V4InC2As (P-6m2)

The starting structure is a calculated one from the Open Quantum Materials Database.

How was it computed?
r2SCAN: meta-GGA DFT (our DFT code), gave the structure
HSE06: hybrid DFT (our DFT code), at the r2SCAN geometry
PBEsol: plane-wave DFT (our DFT code), relaxed for itself
PET-OMat-S: machine-learned potential, relaxed for itself

Computing times, on virtual CPUs of a shared AMD EPYC server
Method | k-points | One run
r2SCAN (our DFT code) | 14×14×3 | 63 s on 1 CPU
r2SCAN (VASP) | 14×14×3 | not given
PBEsol (our DFT code) | 14×14×3 | 42 s on 1 CPU
r2SCAN+SOC (our DFT code) | 14×14×3 | 2.5 min on 1 CPU
HSE06 (our DFT code) | 13×13×3 | 56 s on 6 CPUs
HISS (our DFT code) | 13×13×3 | 64 s on 6 CPUs
PET-OMat-S | n/a | under 1 s on 1 CPU
PBEsol+DMFT (w2dynamics) | 12×12×4 | not given
One run is the wall time to compute the 8-atom cell from scratch, at fixed geometry with those k-points, plus any analysis of its bands, orbitals and charges, which differs between methods. DMFT's k-points and times are for primitive cells, which can have fewer atoms, and one run covers its bands and all the iterations of its loop.

The formation energy's elemental references include diamond-cubic C. HSE06 tends to make a metal's bands too wide and its moments too large, so a GGA is often nearer to measurement. The density of states is a broadened average over interpolated bands, and can be 20% or more from the value at the Fermi level itself.

Where are the atoms?
The crystal is hexagonal (P-6m2). Its primitive cell in POSCAR format:
V4InC2As
1.0
3.0557 0 0
-1.5278 2.6463 0
0 0 12.3832
C V As In
2 4 1 1
Direct
0.6667 0.3333 0.2678
0.6667 0.3333 0.7322
0 0 0.3562
0 0 0.6438
0.3333 0.6667 0.1873
0.3333 0.6667 0.8127
0.3333 0.6667 0.5
0 0 0

What is known of its stability?
At 0 K, PBEsol finds no imaginary vibration at the zone centre.

What does the calculation predict?
Property | r2SCAN | HSE06 | PBEsol | PET-OMat-S
Formation energy (eV/atom) | −0.563 | n/a | −0.540 | −0.480
Volume per atom (Å³) | 12.52 | n/a | 12.24 | 12.75
Bulk modulus (GPa) | n/a | n/a | 189 | 161
Density of states at E_F (states/eV per atom) | 0.61 | 0.45 | 0.62 | n/a
Shear modulus (GPa) | n/a | n/a | 119 | 106
Debye temperature from elasticity (K) | n/a | n/a | 588 | 558
Highest phonon at Γ (cm⁻¹) | n/a | n/a | 680 | 647

It has no band gap in r2SCAN, and the states at the Fermi level are mainly V d. It has none in HSE06 or HISS either. Dynamical mean-field theory (PBEsol+DMFT in w2dynamics; U = 4.9 eV and J = 0.64 eV on V d; a static U of 2 eV on As p) describes the paramagnet at 600 K. Such results depend on U and J, and some true Mott insulators stay metals. The paramagnet is a Fermi liquid. It has a mass enhancement of 1.2 and no large unscreened d moment.